Relaxed structures: NaNCO

One point defect at a time was put into NaNCO: N vacancy; Na vacancy. The perfect cell has 52 atoms. Its lattice was held, and the atoms relaxed.

NaNCO (R3m), relaxed in r2SCAN:
{"group": "R3m", "cell": {"a": 3.58, "c": 15.06}, "sites": [["C", "3a", 0, 0, 0.9991], ["N", "3a", 0, 0, 0.0776], ["Na", "3a", 0, 0, 0.4952], ["O", "3a", 0, 0, 0.9182]]}

NaNCO (R3m), relaxed in PBE:
{"group": "R3m", "cell": {"a": 3.695, "c": 15.167}, "sites": [["C", "3a", 0, 0, 0.9995], ["N", "3a", 0, 0, 0.0782], ["Na", "3a", 0, 0, 0.4936], ["O", "3a", 0, 0, 0.9187]]}

A neutral N vacancy in NaNCO (R3m), 52-atom cell, spin-polarized, relaxed in r2SCAN:
{"group": "R3", "cell": {"a": 12.908, "c": 15.06}, "sites": [["C", "3a", 0, 0, 0.0237], ["C", "9b", 0.0224, 0.5883, 0.6642], ["C", "9b", 0.0503, 0.1755, 0.3275], ["C", "9b", 0.1003, 0.3552, 0.6663], ["C", "9b", 0.1774, 0.1265, 0.6679], ["N", "9b", 0.0222, 0.5876, 0.7428], ["N", "9b", 0.0515, 0.1787, 0.406], ["N", "9b", 0.0994, 0.3547, 0.7448], ["N", "9b", 0.1766, 0.1263, 0.7464], ["Na", "3a", 0, 0, 0.4935], ["Na", "9b", 0.0266, 0.5893, 0.1609], ["Na", "9b", 0.0507, 0.178, 0.8342], ["Na", "9b", 0.1034, 0.3608, 0.1605], ["Na", "9b", 0.1789, 0.1281, 0.1535], ["O", "3a", 0, 0, 0.9427], ["O", "9b", 0.0226, 0.589, 0.5834], ["O", "9b", 0.0493, 0.1726, 0.2465], ["O", "9b", 0.1008, 0.3556, 0.5854], ["O", "9b", 0.1784, 0.1268, 0.587]]}

A neutral N vacancy in NaNCO (R3m), 52-atom cell, spin-polarized, relaxed in PBE:
{"group": "R3", "cell": {"a": 13.323, "c": 15.167}, "sites": [["C", "3a", 0, 0, 0.0278], ["C", "9b", 0.0231, 0.5886, 0.6646], ["C", "9b", 0.0505, 0.1757, 0.3283], ["C", "9b", 0.1004, 0.3561, 0.6659], ["C", "9b", 0.1772, 0.1263, 0.6684], ["N", "9b", 0.0222, 0.5882, 0.7433], ["N", "9b", 0.0514, 0.1786, 0.407], ["N", "9b", 0.1, 0.356, 0.7445], ["N", "9b", 0.1763, 0.1258, 0.7471], ["Na", "3a", 0, 0, 0.4922], ["Na", "9b", 0.0262, 0.589, 0.1593], ["Na", "9b", 0.0513, 0.1797, 0.8316], ["Na", "9b", 0.1036, 0.3606, 0.1585], ["Na", "9b", 0.1791, 0.1283, 0.1523], ["O", "3a", 0, 0, 0.9472], ["O", "9b", 0.0241, 0.5891, 0.5839], ["O", "9b", 0.0497, 0.1731, 0.2475], ["O", "9b", 0.1007, 0.3562, 0.5851], ["O", "9b", 0.1783, 0.127, 0.5876]]}

A neutral Na vacancy in NaNCO (R3m), 52-atom cell, spin-polarized, relaxed in r2SCAN:
{"group": "R3", "cell": {"a": 12.908, "c": 15.06}, "sites": [["C", "3a", 0, 0, 0.6134], ["C", "9b", 0.0246, 0.5874, 0.2796], ["C", "9b", 0.0543, 0.1861, 0.9425], ["C", "9b", 0.1017, 0.358, 0.2815], ["C", "9b", 0.1935, 0.7248, 0.9538], ["N", "3a", 0, 0, 0.6919], ["N", "9b", 0.0251, 0.5904, 0.3581], ["N", "9b", 0.0606, 0.2012, 0.0203], ["N", "9b", 0.1029, 0.3588, 0.36], ["N", "9b", 0.1781, 0.1276, 0.3647], ["Na", "9b", 0.0288, 0.593, 0.7803], ["Na", "9b", 0.0504, 0.1799, 0.4453], ["Na", "9b", 0.1041, 0.3613, 0.7756], ["Na", "9b", 0.1796, 0.129, 0.7751], ["O", "3a", 0, 0, 0.5326], ["O", "9b", 0.0243, 0.5844, 0.1989], ["O", "9b", 0.0483, 0.1718, 0.8624], ["O", "9b", 0.1007, 0.3573, 0.2007], ["O", "9b", 0.1802, 0.7326, 0.8753]]}

A neutral Na vacancy in NaNCO (R3m), 52-atom cell, spin-polarized, relaxed in PBE:
{"group": "R3", "cell": {"a": 13.323, "c": 15.167}, "sites": [["C", "3a", 0, 0, 0.5366], ["C", "9b", 0.0256, 0.588, 0.2032], ["C", "9b", 0.0544, 0.1861, 0.8665], ["C", "9b", 0.1021, 0.3587, 0.2053], ["C", "9b", 0.1942, 0.724, 0.8763], ["N", "3a", 0, 0, 0.6152], ["N", "9b", 0.0263, 0.5906, 0.2819], ["N", "9b", 0.0603, 0.2017, 0.9443], ["N", "9b", 0.103, 0.3594, 0.284], ["N", "9b", 0.1782, 0.1278, 0.2874], ["Na", "9b", 0.0293, 0.5934, 0.7017], ["Na", "9b", 0.0504, 0.1796, 0.3661], ["Na", "9b", 0.1047, 0.3621, 0.6976], ["Na", "9b", 0.1791, 0.1284, 0.6975], ["O", "3a", 0, 0, 0.4559], ["O", "9b", 0.0251, 0.5854, 0.1226], ["O", "9b", 0.0486, 0.1712, 0.7866], ["O", "9b", 0.1014, 0.3581, 0.1247], ["O", "9b", 0.1817, 0.731, 0.7976]]}
